Trigonal InSi2HS from first principles

InSi2HS was derived from GaSi2HS (P3m1) by replacing Ga by In.

How was it computed?
We optimised the atoms and lattice with plane-wave r2SCAN+rVV10 in VASP, keeping the symmetry. We then ran the hybrid HSE06 (VASP) on the result.

Computing times, on virtual CPUs of a shared Intel Xeon server
Method | k-points | One run
r2SCAN+rVV10 (VASP) | 8×8×4 | not given
TASK (GPAW) | 8×8×4 | 53 s on 2 CPUs
PBE0 (VASP) | 5×5×2 | not given
HSE06 (VASP) | 5×5×2 | not given
One run is the wall time to compute the 5-atom cell from scratch, at fixed geometry with those k-points, plus any analysis of its bands, orbitals and charges, which differs between methods.

The formation energy's elemental references include the S8 molecule. A mobility here is the drift mobility that phonons alone allow, with no impurities, defects or alloy disorder; a Hall mobility can be 0.6 to 2 times that. It is from the Boltzmann equation at the r2SCAN+rVV10 geometry, with bands fitted to a separate HSE06 run and spin–orbit coupling added. The phonons and couplings are PBEsol's, as the program for them takes no meta-GGA. The phonons are adjusted to match the speeds of sound and zone-centre vibrations of r2SCAN+rVV10 (VASP), and PBEsol's permittivity is lowered by a rule tuned to measured ones. In tests with r2SCAN the mobility was 0.7 to 1.2 times the highest measured one for the purest crystals (Si, Ge, GaAs and InP). Across 33 crystals this ratio was typically 1.3, as it was with PBEsol, and between 0.8 and 5 in four cases out of five. A change of under about 10% can be numerical. For electrons, two kinds of valley lie so close in energy that HSE06's usual error could change the mobility greatly.

Where are the atoms?
The crystal is trigonal (P3m1). Its primitive cell in POSCAR format:
InSi2HS
1.0
3.8597 0 0
-1.9299 3.3426 0
0 0 8.0656
H Si S In
1 2 1 1
Direct
0.3333 0.6667 0.5759
0 0 0.2994
0.3333 0.6667 0.3913
0.6667 0.3333 0.8334
0 0 0.98

What does the calculation predict?
Property | r2SCAN+rVV10 | HSE06
Band gap (eV) | 2.08 | 2.58
Formation energy (eV/atom) | −0.257 | n/a
Volume per atom (Å³) | 20.81 | n/a
Electron mobility at 300 K (mean over directions), in cm²/(V s) | 305 | n/a

In r2SCAN+rVV10 the gap is direct; the valence edge is mainly Si p; the conduction edge is mainly In s and S s. With a denser mesh of phonons and another sample of states, r2SCAN+rVV10 gives an electron mobility at 300 K (mean over directions) of 331 cm²/(V s). PBE0 typically makes a semiconductor's gap 0.5 eV too wide. The hybrid PBE0 in the program VASP disagrees on the band gap, giving 3.24 eV.

What is known of its stability?
At 0 K, r2SCAN+rVV10 finds no imaginary vibration at the zone centre.